SrBiCuO3 (Cmcm)

This crystal was built from SrLuCuS3 (Cmcm) by replacing Lu by Bi, then replacing S by O.

PBE: plane-wave DFT (Quantum ESPRESSO), gave the structure
mBJ: DFT with a model potential (VASP), at the PBE geometry
SevenNet-l3i5: machine-learned potential, relaxed for itself

Computing times, on virtual CPUs of a shared server
Method | k-points | One run
PBE (Quantum ESPRESSO) | 7×7×3 | 3 min on 8 CPUs
mBJ (VASP) | 7×7×3 | not given
SevenNet-l3i5 | n/a | under 1 s on 1 CPU
One run is the wall time to compute the 12-atom cell from scratch, at fixed geometry with those k-points, plus any analysis of its bands, orbitals and charges, which differs between methods.

A machine-learned potential finds that this structure, once disturbed, distorts and gains at least 85 meV per atom. Spin-orbit coupling is left out of the properties listed below, though the crystal holds Bi.

data_SrBiCuO3
_symmetry_space_group_name_H-M 'Cmcm'
_symmetry_Int_Tables_number 63
_cell_length_a 3.483
_cell_length_b 11.657
_cell_length_c 9.168
_cell_angle_alpha 90
_cell_angle_beta 90
_cell_angle_gamma 90
loop_
_atom_site_label
_atom_site_fract_x
_atom_site_fract_y
_atom_site_fract_z
O1 0 0.0946 0.75
O2 0 0.6338 0.0815
Cu1 0 0.5167 0.25
Sr1 0 0.2478 0.25
Bi1 0 0 0

Sr has 6 O at 2.53 to 2.68 Å.

Property | Method and value
Band gap (eV) | PBE gives 1.41, mBJ gives 1.63
Formation energy (eV/atom) | PBE gives −1.344, SevenNet-l3i5 gives −1.325
Volume per atom (Å³) | PBE gives 15.51, SevenNet-l3i5 gives 16.17
Harmonic-mean electron mass (m_e) | PBE gives 0.437
Harmonic-mean hole mass (m_e) | PBE gives 1.35, mBJ gives 1.91

In PBE the gap is direct; the valence edge is mainly Cu d and O p. Local-orbital PBE+D3(BJ) in the program CP2K disagrees on the harmonic-mean electron mass, giving 0.789 m_e.

At 0 K, SevenNet-l3i5 finds it unstable, with imaginary vibration at the zone centre (down to 235i cm⁻¹).